Relaxed structures: NaCl

In NaCl, a fraction x of the Cl atoms was replaced by F. Every composition used one cell of 8 atoms with 4 of these sites, and the atoms and the lattice relaxed.

NaCl (Fm-3m), relaxed in PBEsol (VASP):
{"group": "Fm-3m", "cell": {"a": 5.603}, "sites": [["Cl", "4b", 0, 0, 0.5], ["Na", "4a", 0, 0, 0]]}

NaCl (Fm-3m), relaxed in PBE+D3(BJ) (GPAW):
{"group": "Fm-3m", "cell": {"a": 5.576}, "sites": [["Cl", "4b", 0, 0, 0.5], ["Na", "4a", 0, 0, 0]]}

NaCl (Fm-3m), relaxed in BLYP (SIESTA):
{"group": "Fm-3m", "cell": {"a": 5.786}, "sites": [["Cl", "4b", 0, 0, 0.5], ["Na", "4a", 0, 0, 0]]}

Na4Cl3F (Pm-3m), unstable to distortion according to a learned potential, relaxed in PBEsol (VASP):
{"group": "Pm-3m", "cell": {"a": 5.439}, "sites": [["Cl", "3d", 0, 0, 0.5], ["F", "1b", 0.5, 0.5, 0.5], ["Na", "1a", 0, 0, 0], ["Na", "3c", 0, 0.5, 0.5]]}

Na4Cl3F (Pm-3m), unstable to distortion according to a learned potential, relaxed in PBE+D3(BJ) (GPAW):
{"group": "Pm-3m", "cell": {"a": 5.413}, "sites": [["Cl", "3d", 0, 0, 0.5], ["F", "1b", 0.5, 0.5, 0.5], ["Na", "1a", 0, 0, 0], ["Na", "3c", 0, 0.5, 0.5]]}

Na4Cl3F (Pm-3m), unstable to distortion according to a learned potential, relaxed in BLYP (SIESTA):
{"group": "Pm-3m", "cell": {"a": 5.595}, "sites": [["Cl", "3d", 0, 0, 0.5], ["F", "1b", 0.5, 0.5, 0.5], ["Na", "1a", 0, 0, 0], ["Na", "3c", 0, 0.5, 0.5]]}

Na2ClF (P4/mmm), relaxed in PBEsol (VASP):
{"group": "P4/mmm", "cell": {"a": 3.711, "c": 5.213}, "sites": [["Cl", "1c", 0.5, 0.5, 0], ["F", "1b", 0, 0, 0.5], ["Na", "1a", 0, 0, 0], ["Na", "1d", 0.5, 0.5, 0.5]]}

Na2ClF (P4/mmm), relaxed in PBE+D3(BJ) (GPAW):
{"group": "P4/mmm", "cell": {"a": 3.694, "c": 5.188}, "sites": [["Cl", "1c", 0.5, 0.5, 0], ["F", "1b", 0, 0, 0.5], ["Na", "1a", 0, 0, 0], ["Na", "1d", 0.5, 0.5, 0.5]]}

Na2ClF (P4/mmm), relaxed in BLYP (SIESTA):
{"group": "P4/mmm", "cell": {"a": 3.815, "c": 5.337}, "sites": [["Cl", "1c", 0.5, 0.5, 0], ["F", "1b", 0, 0, 0.5], ["Na", "1a", 0, 0, 0], ["Na", "1d", 0.5, 0.5, 0.5]]}

Na4ClF3 (Pm-3m), unstable to distortion according to a learned potential, relaxed in PBEsol (VASP):
{"group": "Pm-3m", "cell": {"a": 4.978}, "sites": [["Cl", "1a", 0, 0, 0], ["F", "3c", 0, 0.5, 0.5], ["Na", "1b", 0.5, 0.5, 0.5], ["Na", "3d", 0, 0, 0.5]]}

Na4ClF3 (Pm-3m), unstable to distortion according to a learned potential, relaxed in PBE+D3(BJ) (GPAW):
{"group": "Pm-3m", "cell": {"a": 4.957}, "sites": [["Cl", "1a", 0, 0, 0], ["F", "3c", 0, 0.5, 0.5], ["Na", "1b", 0.5, 0.5, 0.5], ["Na", "3d", 0, 0, 0.5]]}

Na4ClF3 (Pm-3m), unstable to distortion according to a learned potential, relaxed in BLYP (SIESTA):
{"group": "Pm-3m", "cell": {"a": 5.102}, "sites": [["Cl", "1a", 0, 0, 0], ["F", "3c", 0, 0.5, 0.5], ["Na", "1b", 0.5, 0.5, 0.5], ["Na", "3d", 0, 0, 0.5]]}

NaF (Fm-3m), relaxed in PBE+D3(BJ) (GPAW):
{"group": "Fm-3m", "cell": {"a": 4.61}, "sites": [["F", "4b", 0, 0, 0.5], ["Na", "4a", 0, 0, 0]]}

NaF (Fm-3m), relaxed in BLYP (SIESTA):
{"group": "Fm-3m", "cell": {"a": 4.735}, "sites": [["F", "4b", 0, 0, 0.5], ["Na", "4a", 0, 0, 0]]}
